Relaxed structures: OsSbTe

In OsSbTe, one Os atom in 16 was replaced by Ru or Ir. All runs used one cell of 48 atoms, in which the atoms and the lattice relaxed.

OsSbTe (P21/c), relaxed in r2SCAN+rVV10:
{"group": "P2_1/c", "cell": {"a": 6.638, "b": 6.545, "c": 6.707, "beta": 113.71}, "sites": [["Os", "4e", 0.2236, 0.0008, 0.2045], ["Sb", "4e", 0.3598, 0.1395, 0.6152], ["Te", "4e", 0.1535, 0.6344, 0.3169]]}

OsSbTe (P21/c), relaxed in HISS:
{"group": "P2_1/c", "cell": {"a": 6.581, "b": 6.512, "c": 6.654, "beta": 113.57}, "sites": [["Os", "4e", 0.2223, 0.0002, 0.2031], ["Sb", "4e", 0.3585, 0.1374, 0.6151], ["Te", "4e", 0.1539, 0.6329, 0.3157]]}

Ru substituting for Os in OsSbTe (P21/c), 1 in 16, relaxed in r2SCAN:
48
Lattice="-3.9638 6.5635 -6.1634 3.9655 6.5652 6.1641 9.3603 0.0009 -6.1744" pbc="T T T"
Sb 6.132 5.652 -8.542
Os 1.766 6.572 -7.431
Os 8.424 6.571 -7.436
Te 4.218 7.452 -7.286
Sb 7.276 2.37 -6.886
Sb 7.274 8.931 -6.89
Sb 4.782 4.195 -5.461
Sb 4.776 10.762 -5.465
Te 7.847 12.247 -5.051
Te 1.184 5.681 -5.045
Te 7.847 5.681 -5.049
Os -3.028 6.561 -4.898
Os 3.635 6.557 -4.906
Os 7.07 3.276 -4.356
Os 7.071 9.841 -4.358
Os 0.412 3.276 -4.348
Os 0.413 9.84 -4.346
Te 2.862 2.4 -4.208
Te 9.518 2.401 -4.207
Te 2.864 8.963 -4.207
Te 9.523 8.964 -4.216
Sb 5.927 0.914 -3.8
Sb -0.736 7.478 -3.793
Sb 5.927 7.477 -3.8
Sb 3.437 5.65 -2.373
Sb 10.103 5.652 -2.374
Sb 3.437 12.217 -2.373
Te -0.163 4.165 -1.961
Te 6.507 4.164 -1.966
Te -0.163 10.73 -1.96
Te 6.499 10.731 -1.969
Os 2.287 3.289 -1.821
Ru 8.949 3.287 -1.827
Os 2.288 9.853 -1.821
Os 8.949 9.853 -1.829
Os 5.73 6.569 -1.268
Os 12.392 6.574 -1.273
Te 1.516 0.885 -1.122
Te 1.516 7.447 -1.122
Te 8.179 7.448 -1.129
Sb 4.581 2.373 -0.715
Sb 4.579 8.934 -0.715
Sb 2.084 4.192 0.713
Sb 2.086 10.761 0.711
Te 5.149 5.681 1.119
Os 0.937 6.557 1.265
Os 7.599 6.56 1.257
Sb 3.229 7.478 2.37

Ru substituting for Os in OsSbTe (P21/c), 1 in 16, relaxed in PBEsol:
48
Lattice="-3.9187 6.5257 -6.0983 3.9205 6.5278 6.0994 9.3257 0.0008 -6.1554" pbc="T T T"
Sb 6.13 5.61 -8.499
Os 1.782 6.536 -7.364
Os 8.399 6.534 -7.392
Te 4.224 7.415 -7.253
Sb 7.246 8.871 -6.851
Sb 7.25 2.347 -6.846
Sb 4.778 4.181 -5.441
Sb 4.773 10.709 -5.446
Te 1.188 5.646 -4.993
Te 7.811 5.646 -5.02
Te 7.812 12.174 -5.022
Os -2.994 6.523 -4.857
Os 3.63 6.519 -4.888
Os 0.425 3.255 -4.302
Os 7.043 3.256 -4.332
Os 0.426 9.782 -4.3
Os 7.044 9.784 -4.336
Te 2.866 2.383 -4.196
Te 9.482 2.385 -4.215
Te 2.868 8.909 -4.196
Te 9.487 8.91 -4.229
Sb 5.898 0.918 -3.781
Sb -0.725 7.445 -3.751
Sb 5.898 7.444 -3.781
Sb 3.432 5.607 -2.373
Sb 10.056 5.606 -2.396
Sb 3.432 12.137 -2.372
Te 6.471 4.142 -1.958
Te 6.461 10.673 -1.961
Ru 8.9 3.269 -1.854
Te -0.162 4.144 -1.93
Os 8.902 9.798 -1.856
Te -0.162 10.67 -1.929
Os 2.279 3.271 -1.824
Os 2.28 9.797 -1.824
Os 5.701 6.532 -1.266
Os 12.322 6.537 -1.294
Te 8.141 7.408 -1.162
Te 1.517 0.882 -1.132
Te 1.517 7.406 -1.132
Sb 4.55 2.35 -0.718
Sb 4.549 8.873 -0.718
Sb 2.074 4.177 0.693
Sb 2.077 10.709 0.69
Te 5.108 5.646 1.105
Os 0.927 6.518 1.241
Os 7.55 6.521 1.21
Sb 3.194 7.444 2.347

Ru substituting for Os in OsSbTe (P21/c), 1 in 16, relaxed in HISS:
48
Lattice="-3.9164 6.5109 -6.0953 3.9185 6.5123 6.0954 9.2414 0.0015 -6.101" pbc="T T T"
Sb 6.044 5.618 -8.445
Os 1.746 6.515 -7.336
Os 8.322 6.513 -7.338
Te 4.173 7.383 -7.215
Sb 7.191 2.362 -6.804
Sb 7.188 8.871 -6.81
Sb 4.712 4.151 -5.4
Sb 4.705 10.665 -5.405
Te 1.158 5.645 -4.974
Te 7.738 5.646 -4.976
Te 7.738 12.159 -4.979
Os -2.997 6.513 -4.855
Os 3.583 6.509 -4.86
Os 0.41 3.254 -4.288
Os 6.985 3.255 -4.292
Os 0.412 9.766 -4.286
Os 6.986 9.767 -4.296
Te 2.835 2.39 -4.172
Te 9.407 2.392 -4.169
Te 2.836 8.901 -4.172
Te 9.412 8.902 -4.179
Sb 5.859 0.896 -3.753
Sb 5.86 7.406 -3.754
Sb -0.72 7.407 -3.749
Sb 3.386 5.615 -2.346
Sb 9.969 5.618 -2.345
Sb 3.385 12.13 -2.347
Te -0.171 4.122 -1.925
Te 6.417 4.121 -1.929
Te -0.171 10.634 -1.924
Te 6.408 10.636 -1.932
Os 2.254 3.257 -1.81
Ru 8.834 3.256 -1.813
Os 2.254 9.769 -1.811
Os 8.832 9.77 -1.817
Os 5.663 6.511 -1.241
Os 12.242 6.517 -1.243
Te 1.506 0.868 -1.122
Te 1.506 7.377 -1.123
Te 8.087 7.379 -1.127
Sb 4.532 2.364 -0.703
Sb 4.53 8.873 -0.705
Sb 2.05 4.148 0.705
Sb 2.052 10.664 0.702
Te 5.076 5.645 1.121
Os 0.922 6.51 1.24
Os 7.501 6.513 1.234
Sb 3.198 7.407 2.345

Ir substituting for Os in OsSbTe (P21/c), 1 in 16, relaxed in r2SCAN:
48
Lattice="-3.9991 6.5553 -6.2048 3.999 6.5603 6.2104 9.3374 -0.0027 -6.1514" pbc="T T T"
Sb 6.107 5.637 -8.548
Os 1.731 6.579 -7.46
Os 8.397 6.562 -7.431
Te 4.197 7.429 -7.271
Sb 7.229 2.361 -6.91
Sb 7.308 8.915 -6.839
Sb 4.724 4.19 -5.484
Sb 4.764 10.756 -5.39
Te 1.154 5.681 -5.065
Te 7.812 5.658 -5.05
Te 7.832 12.237 -5.027
Os 3.606 6.55 -4.899
Os -3.058 6.561 -4.915
Os 0.379 3.271 -4.373
Os 6.975 3.264 -4.434
Os 0.384 9.829 -4.362
Os 7.063 9.829 -4.325
Te 2.828 2.397 -4.214
Te 9.455 2.411 -4.155
Te 2.833 8.949 -4.195
Te 9.515 8.945 -4.182
Sb 5.898 0.917 -3.801
Sb -0.769 7.478 -3.81
Sb 5.909 7.461 -3.785
Sb 3.438 5.632 -2.366
Sb 3.426 12.211 -2.352
Sb 10.112 5.665 -2.316
Te 6.53 4.145 -1.986
Te -0.17 4.156 -1.981
Te -0.158 10.723 -1.966
Te 6.488 10.726 -1.941
Os 2.285 3.283 -1.809
Os 2.289 9.841 -1.806
Os 8.932 9.841 -1.808
Ir 9.05 3.301 -1.656
Os 5.727 6.551 -1.258
Os 12.392 6.564 -1.224
Te 1.506 0.888 -1.106
Te 1.514 7.429 -1.11
Te 8.168 7.439 -1.085
Sb 4.591 2.384 -0.7
Sb 4.576 8.916 -0.695
Sb 2.079 4.172 0.737
Sb 2.091 10.756 0.725
Te 5.16 5.672 1.137
Os 0.942 6.534 1.289
Os 7.611 6.548 1.311
Sb 3.243 7.464 2.389

Ir substituting for Os in OsSbTe (P21/c), 1 in 16, relaxed in PBEsol:
48
Lattice="-3.9525 6.5197 -6.1368 3.9528 6.526 6.1434 9.3033 -0.0029 -6.1322" pbc="T T T"
Sb 6.108 5.595 -8.504
Os 1.748 6.543 -7.39
Os 8.374 6.525 -7.385
Te 4.204 7.391 -7.241
Sb 7.206 2.339 -6.867
Sb 7.28 8.857 -6.798
Sb 4.723 4.177 -5.462
Sb 4.76 10.707 -5.37
Te 1.159 5.648 -5.01
Te 7.778 5.627 -5.017
Te 7.796 12.169 -4.997
Os -3.022 6.523 -4.874
Os 3.602 6.515 -4.881
Os 6.953 3.246 -4.4
Os 0.393 3.253 -4.325
Os 0.399 9.776 -4.314
Os 7.036 9.776 -4.301
Te 2.834 2.383 -4.203
Te 9.423 2.394 -4.169
Te 2.838 8.898 -4.185
Te 9.48 8.896 -4.194
Sb 5.871 0.92 -3.779
Sb -0.758 7.448 -3.766
Sb 5.882 7.432 -3.765
Sb 3.433 5.592 -2.366
Sb 3.42 12.136 -2.351
Sb 10.064 5.627 -2.343
Te 6.488 4.126 -1.972
Te -0.167 4.136 -1.947
Te -0.157 10.667 -1.932
Te 6.449 10.67 -1.932
Os 2.277 3.266 -1.813
Os 2.281 9.789 -1.81
Os 8.886 9.79 -1.833
Ir 8.995 3.284 -1.698
Os 5.698 6.518 -1.255
Os 12.323 6.53 -1.245
Te 1.508 0.885 -1.117
Te 1.516 7.392 -1.121
Te 8.131 7.402 -1.119
Sb 4.559 2.361 -0.701
Sb 4.544 8.859 -0.696
Sb 2.07 4.16 0.715
Sb 2.083 10.709 0.704
Te 5.118 5.641 1.124
Os 0.931 6.5 1.262
Os 7.559 6.514 1.262
Sb 3.209 7.435 2.366

Ir substituting for Os in OsSbTe (P21/c), 1 in 16, relaxed in r2SCAN+rVV10:
48
Lattice="-3.978 6.5356 -6.1738 3.9778 6.541 6.1798 9.3083 -0.003 -6.1339" pbc="T T T"
Sb 6.091 5.618 -8.518
Os 8.372 6.541 -7.403
Os 1.731 6.559 -7.426
Te 4.192 7.407 -7.25
Sb 7.21 2.352 -6.886
Sb 7.287 8.886 -6.815
Sb 4.711 4.178 -5.466
Sb 4.75 10.725 -5.373
Te 7.785 5.642 -5.029
Te 1.152 5.663 -5.038
Te 7.804 12.2 -5.008
Os -3.041 6.54 -4.894
Os 3.598 6.531 -4.885
Os 0.381 3.261 -4.351
Os 6.954 3.254 -4.416
Os 0.387 9.8 -4.34
Os 7.04 9.799 -4.31
Te 2.826 2.39 -4.203
Te 9.428 2.403 -4.151
Te 2.83 8.922 -4.186
Te 9.486 8.918 -4.178
Sb 5.881 0.915 -3.788
Sb 5.891 7.44 -3.773
Sb -0.762 7.457 -3.792
Sb 3.427 5.614 -2.36
Sb 10.075 5.647 -2.318
Sb 3.414 12.173 -2.346
Te -0.17 4.143 -1.966
Te 6.502 4.133 -1.977
Te -0.159 10.69 -1.951
Te 6.462 10.694 -1.933
Os 2.278 3.273 -1.807
Os 2.282 9.812 -1.804
Os 8.901 9.812 -1.811
Ir 9.016 3.291 -1.664
Os 5.706 6.532 -1.254
Os 12.347 6.544 -1.227
Te 1.505 0.885 -1.108
Te 1.513 7.407 -1.112
Te 8.142 7.417 -1.093
Sb 4.575 2.376 -0.7
Sb 4.56 8.888 -0.695
Sb 2.07 4.161 0.731
Sb 2.082 10.725 0.719
Te 5.136 5.656 1.132
Os 0.937 6.515 1.279
Os 7.581 6.529 1.295
Sb 3.229 7.444 2.377
